Relaxed structures: TiSiC2

A uniaxial stress strained TiSiC2 along [0001]. Positive strain is tensile. Indices refer to the conventional cell of the ordered crystal (P3m1). The atoms and the rest of the lattice relaxed, so that the only stress is the imposed one.

TiSiC2 (P3m1), -1% uniaxial strain along [0001], relaxed in PBE:
{"group": "P3m1", "cell": {"a": 3.208, "c": 10.548}, "sites": [["C", "1a", 0, 0, 0.7501], ["C", "1b", "1/3", "2/3", 0.5147], ["C", "1b", "1/3", "2/3", 0.9856], ["C", "1c", "2/3", "1/3", 0.25], ["Si", "1a", 0, 0, 0.9322], ["Si", "1b", "1/3", "2/3", 0.6939], ["Ti", "1b", "1/3", "2/3", 0.1828], ["Ti", "1c", "2/3", "1/3", 0.4427]]}

TiSiC2 (P3m1), -2% uniaxial strain along [0001], relaxed in PBE:
{"group": "P3m1", "cell": {"a": 3.217, "c": 10.441}, "sites": [["C", "1a", 0, 0, 0.7498], ["C", "1b", "1/3", "2/3", 0.5135], ["C", "1b", "1/3", "2/3", 0.9858], ["C", "1c", "2/3", "1/3", 0.2495], ["Si", "1a", 0, 0, 0.9329], ["Si", "1b", "1/3", "2/3", 0.6938], ["Ti", "1b", "1/3", "2/3", 0.1838], ["Ti", "1c", "2/3", "1/3", 0.4429]]}

TiSiC2 (P3m1), -3% uniaxial strain along [0001], relaxed in PBE:
{"group": "P3m1", "cell": {"a": 3.226, "c": 10.334}, "sites": [["C", "1a", 0, 0, 0.7495], ["C", "1b", "1/3", "2/3", 0.5122], ["C", "1b", "1/3", "2/3", 0.9859], ["C", "1c", "2/3", "1/3", 0.249], ["Si", "1a", 0, 0, 0.9337], ["Si", "1b", "1/3", "2/3", 0.6937], ["Ti", "1b", "1/3", "2/3", 0.1849], ["Ti", "1c", "2/3", "1/3", 0.4432]]}

TiSiC2 (P3m1), -3% uniaxial strain along [0001], other dimensions held, relaxed in PBE:
{"group": "P3m1", "cell": {"a": 3.201, "c": 10.334}, "sites": [["C", "1a", 0, 0, 0.7497], ["C", "1b", "1/3", "2/3", 0.5132], ["C", "1b", "1/3", "2/3", 0.9856], ["C", "1c", "2/3", "1/3", 0.2492], ["Si", "1a", 0, 0, 0.9334], ["Si", "1b", "1/3", "2/3", 0.694], ["Ti", "1b", "1/3", "2/3", 0.184], ["Ti", "1c", "2/3", "1/3", 0.443]]}
